Tetragonal ZrSi3C4 from first principles

This crystal was derived from TiSi3C4 (P-4m2; itself made from SiC by substitution) by replacing Ti by Zr.

Method
Our DFT code relaxed the cell in r2SCAN, with our DFT code's soft PAW datasets, plane waves to 500 eV, Gaussian smearing of 0.02 eV. That geometry also served for G0W0@PBE (VASP). A copy was also relaxed with PBEsol (our DFT code).

Computing times, on virtual CPUs of a shared AMD EPYC server
Method | k-points | One run
r2SCAN (our DFT code) | 9×9×3 | 26 s on 1 CPU
PBEsol (our DFT code) | 9×9×3 | 24 s on 1 CPU
SCAN (VASP) | 9×9×3 | not given
HSE06 (VASP) | 5×5×2 | not given
DD-RSH-CAM (VASP) | 5×5×2 | not given
G0W0@PBE (VASP) | 6×6×2 | not given
evGW@r2SCAN (VASP) | 4×4×1 | not given
One run is the wall time to compute the 8-atom cell from scratch, at fixed geometry with those k-points, plus any analysis of its bands, orbitals and charges, which differs between methods. One run of DD-RSH-CAM (VASP) leaves out the run for its permittivity.

The G0W0@PBE gap is rough, as its basis and k-mesh aren't fully converged. The formation energy's elemental references include diamond-cubic C.

Structure
The crystal is tetragonal (P-4m2). Its primitive cell in extended XYZ format, in Å:
8
Lattice="3.1919 0 0 0 3.1919 0 0 0 9.2255" pbc="T T T"
C 1.596 0 7.79
C 0 1.596 1.436
C 1.596 0 3.554
C 0 1.596 5.671
Si 1.596 1.596 2.474
Si 0 0 4.613
Si 1.596 1.596 6.752
Zr 0 0 0

Properties
Band gap (eV): r2SCAN gives 0.81, G0W0@PBE gives 0.99, PBEsol gives 0.45
Formation energy (eV/atom): r2SCAN gives −0.168, PBEsol gives −0.064
Volume per atom (Å³): r2SCAN gives 11.75, PBEsol gives 11.67
Harmonic-mean electron mass (m_e): PBEsol gives 0.487

In r2SCAN the gap is indirect; the valence edge is mainly C p; the conduction edge is mainly Zr d. evGW@r2SCAN tends to overestimate gaps. The self-consistent evGW@r2SCAN in the program VASP gives a band gap of 1.23 eV. The tight-binding model GFN1-xTB disagrees on the harmonic-mean electron mass, giving 0.830 m_e. The hybrid DD-RSH-CAM in the program VASP disagrees on the band gap, giving 1.39 eV.

Stability
At 0 K, r2SCAN finds no imaginary vibration at the zone centre, though PBEsol finds it unstable against strain.